HfScB2 (Pmc21)

HfScB2 was built from HfTiB2 (Pmc21; itself made from TiB by substitution) by replacing Ti by Sc.

Method
The geometry is from PBEsol (VASP, 520 eV cutoff) under symmetry constraints. Single-point runs followed with r2SCAN+rVV10 (VASP). Values from the machine-learned potential PET-MAD-S 1.6 follow a separate relaxation.

Computing times, on virtual CPUs of a shared server
Method | k-points | One run
PBEsol (VASP) | 13×8×6 | 2.9 min on 1 CPU
r2SCAN+rVV10 (VASP) | 13×8×6 | 4.7 min on 4 CPUs
PET-MAD-S 1.6 | n/a | under 1 s on 1 CPU
One run is the wall time to compute the 8-atom cell from scratch, at fixed geometry with those k-points, plus any analysis of its bands, orbitals and charges, which differs between methods.

The density of states is a broadened average over interpolated bands, and can be 20% or more from the value at the Fermi level itself.

Structure
The crystal is orthorhombic (Pmc21). Its primitive cell in extended XYZ format, in Å:
8
Lattice="3.1911 0 0 0 0 -4.9084 0 6.5315 0" pbc="T T T"
B 0 3.438 -3.277
B 1.596 3.08 -4.143
B 1.596 6.346 -0.766
B 0 0.172 -1.632
Sc 1.596 2.105 -1.847
Sc 1.596 5.371 -3.061
Hf 0 4.44 -0.601
Hf 0 1.174 -4.307

Properties
Method | Formation energy (eV/atom) | Volume per atom (Å³) | Bulk modulus (GPa) | Density of states at E_F (states/eV per atom)
PBEsol | −0.640 | 12.79 | n/a | 0.66
PET-MAD-S 1.6 | −0.716 | 13.12 | 109 | n/a
r2SCAN+rVV10 | n/a | n/a | n/a | 0.60

It has no band gap in PBEsol, and the states at the Fermi level are mainly Sc d and Hf d.

Stability
At 0 K, PET-MAD-S 1.6 finds no imaginary vibration in a supercell of 32 atoms.